Relaxed structures: LiNbO3

The crystal structure of LiNbO3 was changed from R-3c to C2/m, R-3 or R3c. The composition was held, and the atoms and the lattice relaxed within each structure's symmetry.

LiNbO3 (R-3c), unstable to distortion according to a learned potential, relaxed in LDA (Quantum ESPRESSO):
{"group": "R-3c", "cell": {"a": 5.128, "c": 13.56}, "sites": [["Li", "6a", 0, 0, 0.25], ["Nb", "6b", 0, 0, 0], ["O", "18e", 0, 0.3754, 0.25]]}

LiNbO3 (C2/m), unstable to distortion according to a learned potential, relaxed in LDA (Quantum ESPRESSO):
{"group": "C2/m", "cell": {"a": 4.974, "b": 9.532, "c": 4.927, "beta": 103.05}, "sites": [["Li", "4h", 0, 0.3424, 0.5], ["Nb", "4g", 0, 0.1566, 0], ["O", "4i", 0.2075, 0, 0.2092], ["O", "8j", 0.2442, 0.2058, 0.7596]]}

LiNbO3 (R-3), relaxed in LDA (Quantum ESPRESSO):
{"group": "R-3", "cell": {"a": 5.148, "c": 13.86}, "sites": [["Li", "6c", 0, 0, 0.3569], ["Nb", "6c", 0, 0, 0.1443], ["O", "18f", 0.0187, 0.6414, 0.4211]]}

LiNbO3 (R3c), relaxed in LDA (Quantum ESPRESSO):
{"group": "R3c", "cell": {"a": 5.07, "c": 13.693}, "sites": [["Li", "6a", 0, 0, 0.218], ["Nb", "6a", 0, 0, 0.0017], ["O", "18b", 0.0123, 0.376, 0.2695]]}
